Orthorhombic HgFeO2 from first principles

The starting structure is that of LiMnO2 (I41/amd), with Mn replaced by Fe, and Li replaced by Hg.

Method
VASP relaxed the atoms and the lattice in PBE+U, with PBE PAW potentials (O, Fe_pv, Hg), a 520 eV cutoff, Gaussian smearing of 0.05 eV, U = 5.3 eV on Fe d and 5×5×5 k-points along the computed cell's own vectors. r2SCAN was run once at that geometry, with no U, from the same starting spins. The spins are collinear and spin–orbit coupling is left out, so no moment has an orbital part. An atom's moment is the part within a sphere round it, so the atoms' moments needn't add up to the cell's. In a test, such moments on V to Ni lay typically 0.2 to 0.4 μB from measured ordered moments. In a test, a search of spin orders like the one below ended with antiparallel spins for three in four known antiferromagnets, and with parallel ones for seven in eight ferromagnets.

Computing times, on virtual CPUs of a shared server
Method | k-points | Work | Runs | Total CPU time
PBE+U (VASP) | 5×5×5 | 1 cell of 16 atoms, relaxed | 7 | 9.9 h
r2SCAN (VASP) | 5×5×5 | 1 cell of 16 atoms, fixed geometry | 1 | 62 min
A total includes any relaxation, mostly from another method's geometry, and further runs for band edges, spin states, other properties or references, whose cells and meshes can differ.

A machine-learned potential finds that the relaxed structure, once disturbed, distorts and gains about 64 meV per atom or more. The relaxed crystal lies within 0.1 Å of the higher symmetry I41/amd. In a test of crystals so near a higher symmetry, about one in twenty had stopped over 1 meV per atom short of its minimum. In a metal, r2SCAN tends to overstate moments. The PBE+U formation energy is against the pure elements, each relaxed by the same method but with no U on Fe. It includes the fitted corrections of Wang et al. (2021) that the Materials Project uses: −0.687 eV for each O and −2.256 eV for each Fe. In a test on known compounds, such values lay typically 0.05 eV per atom from measured enthalpies, and over 0.18 in one case of ten. It doesn't show whether the crystal is stable against other compounds.

Results
Net spin moment of the 16-atom cell: PBE+U gives 0.00 μB, r2SCAN gives 0.00 μB
Formation energy: PBE+U gives −0.925 eV/atom
Volume: PBE+U gives 12.96 Å³ per atom

In PBE+U the state given has antiparallel spins that cancel, and no gap or one of under 0.1 eV. Its spins started with sizes of 5 μB on Fe. The crystal was first relaxed from a start with parallel spins, and two other patterns of signs were then tried at that geometry. The lower lay 3 meV per atom of Fe below the first state, so it was relaxed in its turn and is the one given. The first had parallel spins, with a net moment of 15.96 μB for this cell. So small a difference leaves the true order open. The relaxation kept the symmetry of the atoms and their starting spins. Any distortions of under 0.02 Å were then averaged out. The crystal started in the space group I41/amd and ended in Fddd. That change may belong to this one state at 0 K, and need not be seen in a sample.

Structure
The crystal is orthorhombic (Fddd). Its 16-atom cell in extended XYZ format, in Å:
16
Lattice="-3.2783 3.2783 4.8144 3.2783 -3.2783 4.8144 3.2841 3.2841 -4.8144" pbc="T T T"
O -0.001 1.698 3.295
O 1.583 0.004 0.888
O 3.283 -1.695 3.926
O 3.28 1.701 3.926
O 1.586 3.285 1.519
O 1.698 -0.001 6.334
O 4.979 0.002 0.888
O 3.285 1.586 -1.519
Fe -1.638 3.28 3.611
Fe 0.001 1.641 1.204
Fe 1.643 3.283 3.611
Fe 0.004 4.922 1.204
Hg 0.001 1.641 6.018
Hg 1.641 0.001 3.611
Hg 3.283 1.643 1.204
Hg 1.643 3.283 -1.204

Spin moments in μB, in the same order of atoms:
PBE+U: 0.02 0.02 0.02 −0.02 −0.02 0.02 −0.02 −0.02 3.72 3.72 −3.72 −3.72 0.03 0.03 −0.03 −0.03
r2SCAN: 0.06 0.06 0.06 −0.06 −0.06 0.06 −0.06 −0.06 3.72 3.72 −3.72 −3.72 0.04 0.04 −0.04 −0.04